Hf2ZrC2N (Cm)

Hf2ZrC2N was built from Zr3C2N (P-3m1) by replacing 66.7% of the Zr by Hf in an ordered pattern.

We optimised the atoms and lattice with plane-wave r2SCAN in VASP, keeping the symmetry. For comparison we relaxed it with the machine-learned potential SevenNet-l3i5.

Computing times, on virtual CPUs of a shared Intel Xeon server
Method | k-points | One run
r2SCAN (VASP) | 9×9×9 | not given
r2SCAN (GPAW) | 9×9×9 | 73 min on 8 CPUs
MS-B86bl (VASP) | 9×9×9 | not given
SevenNet-l3i5 | n/a | 1 s on 1 CPU
One run is the wall time to compute the 12-atom cell from scratch, at fixed geometry with those k-points, plus any analysis of its bands, orbitals and charges, which differs between methods.

The formation energy's elemental references include diamond-cubic C. The density of states is a broadened average over interpolated bands, and can be 20% or more from the value at the Fermi level itself.

Property | r2SCAN | SevenNet-l3i5
Formation energy (eV/atom) | −1.486 | −1.283
Volume per atom (Å³) | 12.36 | 12.52
Bulk modulus (GPa) | n/a | 235
Density of states within 0.4 eV of E_F (states/eV per atom) | 0.16 | n/a

It has no band gap in r2SCAN, and the states at the Fermi level are mainly Hf d and Zr d.

At 0 K, SevenNet-l3i5 finds no imaginary vibration in a supercell of 24 atoms. Its r2SCAN energy of mixing from Zr3C2N and Hf3C2N in the P-3m1 structure is +4 meV/atom.

Monoclinic, Cm (No. 8), with a = 16.994 Å, b = 3.268 Å, c = 5.664 Å, β = 109.5°
C 2a (0.4122, 0, 0.743), 2a (0.9135, 0, 0.250), 2a (0.5860, 0, 0.253), 2a (0.0859, 0, 0.753)
N 2a (0.2504, 0, 0.246), 2a (0.7518, 0, 0.757)
Zr 2a (0.9998, 0, 0.000), 2a (0.1649, 0, 0.499)
Hf 2a (0.4998, 0, 0.500), 2a (0.6647, 0, 0.998), 2a (0.8354, 0, 0.502), 2a (0.3353, 0, 0.002)